Relaxed structures: Li5TiP3

One point defect at a time was put into Li5TiP3: Li vacancy (site 2 of 3); Li interstitial. The perfect cell has 36 atoms. Its lattice was held, and the atoms relaxed.

Li5TiP3 (P-1), relaxed in PBE (VASP):
{"group": "P-1", "cell": {"a": 5.874, "b": 7.156, "c": 8.228, "alpha": 106.71, "beta": 90.0, "gamma": 114.23}, "sites": [["Li", "2i", 0.0697, 0.6586, 0.4261], ["Li", "2i", 0.0885, 0.6572, 0.9027], ["Li", "2i", 0.2717, 0, 0.75], ["Li", "2i", 0.4112, 0.3413, 0.0739], ["Li", "2i", 0.4313, 0.3428, 0.5974], ["P", "1a", 0, 0, 0], ["P", "1b", 0, 0, 0.5], ["P", "2i", 0.3119, 0.691, 0.1736], ["P", "2i", 0.379, 0.691, 0.6736], ["Ti", "2i", 0.2337, 0, 0.25]]}

A neutral Li vacancy (site 2 of 3) in Li5TiP3 (P-1), 36-atom cell, relaxed in PBE (VASP):
35
Lattice="6.5254 -2.9371 -0.0012 3.9324 2.9371 7.808 -2.593 -5.8741 7.8092" pbc="T T T"
Ti 5.877 -4.265 2.024
P 1.154 -2.735 2.591
Li 3.252 -1.384 3.127
Li 3.172 -4.257 3.413
P 5.24 -2.904 3.962
Li 7.291 -1.532 4.502
Li 0.77 -1.561 4.82
P 2.791 -0.154 5.211
Li 4.596 1.339 5.836
Li 4.574 -4.561 5.872
Ti 4.54 -1.555 5.891
P -0.224 -3.25 6.399
P 6.399 -0.212 6.477
Li 1.953 -4.31 7.012
Li 8.479 -1.646 7.083
P 4.011 -2.975 7.812
P 10.422 -0.026 7.816
Li 6.223 -4.375 8.267
Li 5.939 1.498 8.381
Li -0.649 -4.386 8.549
Li 5.91 -1.413 8.624
P 1.488 -5.649 9.12
P 7.975 -2.636 9.292
Li 3.234 -1.32 9.601
Ti 3.337 -4.302 9.726
Li 3.288 -7.206 9.762
P 5.137 -5.69 10.331
Li 7.15 -4.31 10.946
Li 0.61 -4.327 11.087
P 2.618 -2.947 11.657
Li 4.612 -1.572 12.244
Li 4.613 -4.488 12.463
P 6.648 -3.124 13.076
Ti 1.903 -1.634 13.631
Li 5.793 -4.464 15.057

A neutral Li interstitial in Li5TiP3 (P-1), 36-atom cell, spin-polarized, relaxed in PBE (VASP):
{"group": "P-1", "cell": {"a": 7.156, "b": 9.223, "c": 10.11, "alpha": 68.93, "beta": 89.74, "gamma": 75.05}, "sites": [["Li", "1b", 0, 0, 0.5], ["Li", "2i", 0.0771, 0.2639, 0.8325], ["Li", "2i", 0.0899, 0.2661, 0.3336], ["Li", "2i", 0.1521, 0.5074, 0.9192], ["Li", "2i", 0.1618, 0.4986, 0.4264], ["Li", "2i", 0.2507, 0.7487, 0.4834], ["Li", "2i", 0.2633, 0.7401, 0.0086], ["Li", "2i", 0.34, 0.0009, 0.0729], ["Li", "2i", 0.3633, 0.9886, 0.5889], ["Li", "2i", 0.4104, 0.2481, 0.1561], ["Li", "2i", 0.4214, 0.236, 0.6667], ["P", "1a", 0, 0, 0], ["P", "1h", 0.5, 0.5, 0.5], ["P", "2i", 0.0865, 0.2188, 0.5989], ["P", "2i", 0.1981, 0.4965, 0.1781], ["P", "2i", 0.2462, 0.7532, 0.7443], ["P", "2i", 0.2959, 0.0083, 0.3243], ["P", "2i", 0.4129, 0.2738, 0.8981], ["Ti", "2i", 0.0101, 0.99, 0.7645], ["Ti", "2i", 0.4907, 0.5068, 0.7423]]}
